Relaxed structures: HfScIr2

The Sc and Hf atoms of HfScIr2 were arranged in different patterns on the sites that they share. All patterns used one cell of 16 atoms with 8 of these sites, and the atoms and the lattice relaxed.

HfScIr2 (Pm-3m), unstable to distortion according to a learned potential, relaxed in PBEsol:
{"group": "Pm-3m", "cell": {"a": 6.451}, "sites": [["Hf", "1a", 0, 0, 0], ["Hf", "3d", 0, 0, 0.5], ["Ir", "8g", 0.2485, 0.2485, 0.2485], ["Sc", "1b", 0.5, 0.5, 0.5], ["Sc", "3c", 0, 0.5, 0.5]]}

HfScIr2 (Pm-3m), unstable to distortion according to a learned potential, relaxed in r2SCAN+rVV10:
{"group": "Pm-3m", "cell": {"a": 6.473}, "sites": [["Hf", "1a", 0, 0, 0], ["Hf", "3d", 0, 0, 0.5], ["Ir", "8g", 0.248, 0.248, 0.248], ["Sc", "1b", 0.5, 0.5, 0.5], ["Sc", "3c", 0, 0.5, 0.5]]}

HfScIr2 (P42/mmc), relaxed in PBEsol:
{"group": "P4_2/mmc", "cell": {"a": 6.418, "c": 6.509}, "sites": [["Hf", "2a", 0, 0, 0], ["Hf", "2d", 0, 0.5, 0.5], ["Ir", "8n", 0.2486, 0.2486, 0.25], ["Sc", "2b", 0.5, 0.5, 0], ["Sc", "2c", 0, 0.5, 0]]}

HfScIr2 (P42/mmc), relaxed in r2SCAN+rVV10:
{"group": "P4_2/mmc", "cell": {"a": 6.436, "c": 6.539}, "sites": [["Hf", "2a", 0, 0, 0], ["Hf", "2d", 0, 0.5, 0.5], ["Ir", "8n", 0.2481, 0.2481, 0.25], ["Sc", "2b", 0.5, 0.5, 0], ["Sc", "2c", 0, 0.5, 0]]}

HfScIr2 (P4/mmm), relaxed in r2SCAN:
{"group": "P4/mmm", "cell": {"a": 3.241, "c": 6.528}, "sites": [["Hf", "1a", 0, 0, 0], ["Ir", "2h", 0.5, 0.5, 0.2456], ["Sc", "1b", 0, 0, 0.5]]}

HfScIr2 (P4/mmm), relaxed in PBEsol:
{"group": "P4/mmm", "cell": {"a": 3.221, "c": 6.472}, "sites": [["Hf", "1a", 0, 0, 0], ["Ir", "2h", 0.5, 0.5, 0.2471], ["Sc", "1b", 0, 0, 0.5]]}

HfScIr2 (P4/mmm), relaxed in r2SCAN+rVV10:
{"group": "P4/mmm", "cell": {"a": 3.22, "c": 6.543}, "sites": [["Hf", "1a", 0, 0, 0], ["Ir", "2h", 0.5, 0.5, 0.246], ["Sc", "1b", 0, 0, 0.5]]}
